Computed properties of Ba2AlNbO6 (Fm-3m)

Ba2AlNbO6 was built from Ba2LaNbO6 (C2/m) by replacing La by Al.

PBE: plane-wave DFT (VASP), gave the structure
G0W0@PBE: many-body GW (VASP), at the PBE geometry
SevenNet-0: machine-learned potential, relaxed for itself
r2SCAN: meta-GGA DFT (GPAW), at the PBE geometry

Computing times, on virtual CPUs of a shared server
Method | k-points | One run
PBE (VASP) | 5×5×5 | not given
r2SCAN (GPAW) | 5×5×5 | 3.8 min on 8 CPUs
HSE06@PBE (GPAW) | 3×3×3 | 4.7 min on 2 CPUs
G0W0@PBE (VASP) | 2×2×2 | not given
SevenNet-0 | n/a | under 1 s on 1 CPU
One run is the wall time to compute the 10-atom cell from scratch, at fixed geometry with those k-points, plus any analysis of its bands, orbitals and charges, which differs between methods.

The G0W0@PBE gap is rough, as its k-mesh is coarse. A static permittivity above about 25 can be sensitive to the pseudopotential for Ba. Programs then differ by 10 to 40%, and two that agree can share an error.

Band gap (eV): PBE gives 2.97, G0W0@PBE gives 4.43, r2SCAN gives 3.39
Formation energy (eV/atom): PBE gives −2.931, SevenNet-0 gives −2.916
Volume per atom (Å³): PBE gives 13.04, SevenNet-0 gives 13.17
Mean static permittivity: PBE gives 32.9
Bulk modulus (GPa): PBE gives 157, SevenNet-0 gives 153
Harmonic-mean hole mass (m_e): r2SCAN gives 1.20
Long-wavelength refractive index: PBE gives 2.21

In PBE the gap is direct; the valence edge is mainly O p; the conduction edge is mainly Nb d.

At 0 K, PBE finds no imaginary vibration at the zone centre.

The crystal is cubic (Fm-3m). Its primitive cell in extended XYZ format, in Å:
10
Lattice="4.9297 -2.846 0.0117 4.9297 2.846 0.0117 -3.2977 0 4.6398" pbc="T T T"
O -0.02 0 3.477
O 6.582 0 1.186
O 2.462 -1.433 3.483
O 4.099 -1.433 1.18
O 4.099 1.433 1.18
O 2.462 1.433 3.483
Nb 4.93 0 0.012
Ba 4.921 0 3.497
Ba 1.64 0 1.166
Al -1.649 0 2.32

Nb has 6 O at 2.03 Å; Al has 6 O at 2.00 Å.